Relaxed structures: GaP

One point defect at a time was put into strained GaP: P vacancy; P interstitial; Ga interstitial. The perfect cell has 36 atoms. Its lattice was held, and the atoms relaxed.

GaP (C2/m), under -1% of biaxial strain in the (11-20) plane, relaxed in PBEsol:
{"group": "C2/m", "cell": {"a": 6.567, "b": 3.85, "c": 6.663, "beta": 109.18}, "sites": [["Ga", "4i", 0.0643, 0.5, 0.6928], ["P", "4i", 0.0567, 0, 0.1743]]}

A neutral P vacancy in GaP (C2/m), under -1% of biaxial strain in the (11-20) plane, 36-atom cell, relaxed in PBEsol:
35
Lattice="5.5841 3.1015 -5.7749 -5.5841 -3.1015 -5.7749 -8.8208 6.2028 0" pbc="T T T"
Ga -6.735 5.855 -9.773
Ga -2.082 0.339 -9.719
P -2.041 2.722 -9.634
P -6.718 3.482 -9.624
P -1.007 -0.356 -7.714
P -5.559 0.358 -7.693
Ga -5.542 2.72 -7.71
Ga 1.138 2.69 -7.665
Ga -9.955 3.492 -7.669
Ga -3.25 3.506 -7.701
P -3.219 5.898 -7.682
P -7.752 6.546 -7.722
Ga -4.487 -0.575 -5.775
Ga -8.803 0.391 -5.775
Ga -2.214 0.36 -5.775
P -2.12 2.728 -5.775
P -8.749 2.752 -5.775
P -13.903 3.281 -5.775
P -6.662 3.482 -5.775
P -0.036 3.458 -5.775
Ga 0.027 5.818 -5.775
Ga -6.598 5.852 -5.775
Ga -4.333 6.855 -5.775
P -5.559 0.358 -3.857
Ga 1.138 2.69 -3.884
Ga -9.955 3.492 -3.881
P -3.219 5.898 -3.868
P -1.007 -0.356 -3.835
Ga -5.542 2.72 -3.84
Ga -3.25 3.506 -3.849
P -7.752 6.546 -3.828
P -2.041 2.722 -1.916
P -6.718 3.482 -1.926
Ga -2.082 0.339 -1.831
Ga -6.735 5.855 -1.777

A neutral P interstitial in GaP (C2/m), under -1% of biaxial strain in the (11-20) plane, 36-atom cell, spin-polarized, relaxed in PBEsol:
37
Lattice="5.5841 3.1015 -5.7749 -5.5841 -3.1015 -5.7749 -8.8208 6.2028 0" pbc="T T T"
Ga -6.674 5.773 -9.672
Ga -2.162 0.42 -9.57
P -2.089 2.76 -9.588
P -6.748 3.437 -9.63
P -7.833 6.553 -7.8
P -1.067 -0.413 -7.654
P -5.702 0.342 -7.693
Ga -5.564 2.698 -7.716
Ga 1.068 2.701 -7.705
Ga -3.265 3.466 -7.673
P -3.168 5.811 -7.668
Ga -9.849 3.433 -7.544
Ga -6.567 5.737 -5.996
Ga -4.553 -0.401 -5.804
Ga -2.281 0.345 -5.765
P -13.443 3.456 -5.756
P -0.096 3.502 -5.824
Ga -0.007 5.834 -5.787
Ga -4.312 6.566 -5.761
Ga -8.864 0.365 -5.721
P -8.705 2.707 -5.674
P -2.139 2.707 -5.746
P 4.493 2.712 -5.733
P -6.656 3.429 -5.743
P 0.359 0.617 -4.718
P -5.616 0.388 -3.853
Ga 1.074 2.931 -3.861
P -1.223 -0.473 -3.782
Ga -5.505 2.726 -3.836
Ga -9.943 3.39 -3.797
Ga -3.249 3.49 -3.834
P -3.234 5.825 -3.789
P -6.561 6.895 -3.67
P -2.175 2.721 -1.898
P -6.7 3.441 -1.949
Ga -2.241 0.384 -1.848
Ga -6.538 5.729 -1.69

A neutral Ga interstitial in GaP (C2/m), under -1% of biaxial strain in the (11-20) plane, 36-atom cell, relaxed in PBEsol:
37
Lattice="5.5841 3.1015 -5.7749 -5.5841 -3.1015 -5.7749 -8.8208 6.2028 0" pbc="T T T"
Ga -2.238 0.568 -9.625
P -2.088 2.862 -9.625
P -6.701 3.46 -9.625
Ga -6.64 5.794 -9.625
P -3.116 5.818 -7.798
P -1.058 -0.358 -7.7
P -5.637 0.361 -7.681
Ga -5.546 2.708 -7.718
Ga 1.1 2.708 -7.692
Ga -3.268 3.486 -7.697
P -7.797 6.566 -7.722
Ga -9.871 3.424 -7.525
Ga -4.287 6.526 -5.949
Ga -4.484 -0.393 -5.783
Ga -8.852 0.384 -5.778
Ga -2.22 0.401 -5.794
P -2.122 2.746 -5.779
P 4.526 2.744 -5.775
P -6.641 3.445 -5.761
P -13.381 3.464 -5.753
P -0.053 3.463 -5.794
Ga -6.664 5.778 -5.827
Ga 0.038 5.809 -5.757
P -8.7 2.717 -5.677
P -1.152 -0.38 -3.85
P -5.581 0.383 -3.85
Ga -5.481 2.722 -3.85
Ga 1.038 2.738 -3.85
Ga -9.954 3.483 -3.85
Ga -3.229 3.501 -3.85
P -3.198 5.846 -3.85
P -7.895 6.515 -3.85
Ga -5.51 7.312 -3.85
Ga -2.22 0.401 -1.906
P -2.122 2.746 -1.921
P -6.641 3.445 -1.939
Ga -6.664 5.778 -1.873
